Sn3GeSi10 (R3m)

The starting structure is that of Si (Fd-3m), with 1/14 of the Si replaced by Ge and 3/14 of the Si replaced by Sn in one ordered arrangement.

The geometry is from r2SCAN (VASP, 520 eV cutoff) under symmetry constraints. Single-point runs followed with the hybrid HSE06 (VASP). Values from PBEsol (VASP) and the machine-learned potential PET-MAD-S 1.6 follow a separate relaxation.

Computing times, on virtual CPUs of a shared Intel Xeon server
Method | k-points | One run
r2SCAN (VASP) | 8×8×8 | 3.1 min on 16 CPUs
PBEsol (VASP) | 8×8×8 | 3.1 min on 8 CPUs
MS2 (VASP) | 8×8×8 | 25 min on 2 CPUs
SCAN+rVV10 (VASP) | 8×8×8 | 4.3 min on 16 CPUs
HSE06 (VASP) | 4×4×4 | 32 min on 16 CPUs
PET-MAD-S 1.6 | n/a | under 1 s on 1 CPU
One run is the wall time to compute the 14-atom cell from scratch, at fixed geometry with those k-points, plus any analysis of its bands, orbitals and charges, which differs between methods.

The crystal is trigonal (R3m). Its primitive cell in extended XYZ format, in Å:
14
Lattice="2.0138 3.488 0 -2.0138 3.488 0 0 -2.3253 23.088" pbc="T T T"
Si 0 4.651 20.429
Si 0 2.325 21.155
Si 0 0 17.342
Si 0 4.651 18.069
Si 0 0 14.989
Si 0 2.325 11.826
Si 0 0 7.528
Si 0 4.651 8.247
Si 0 0 5.183
Si 0 4.651 0.411
Ge 0 2.325 14.222
Sn 0 4.651 10.849
Sn 0 2.325 4.203
Sn 0 2.325 1.39

At 0 K, PET-MAD-S 1.6 finds no imaginary vibration in a supercell of 56 atoms. In r2SCAN it is unstable against its elements.

Property | Method and value
Band gap (eV) | r2SCAN gives 0.24, HSE06 gives 0.63, PBEsol gives 0.00
Formation energy (eV/atom) | r2SCAN gives 0.119, PBEsol gives 0.107, PET-MAD-S 1.6 gives 0.117
Volume per atom (Å³) | r2SCAN gives 23.17, PBEsol gives 23.01, PET-MAD-S 1.6 gives 23.25
Bulk modulus (GPa) | PET-MAD-S 1.6 gives 72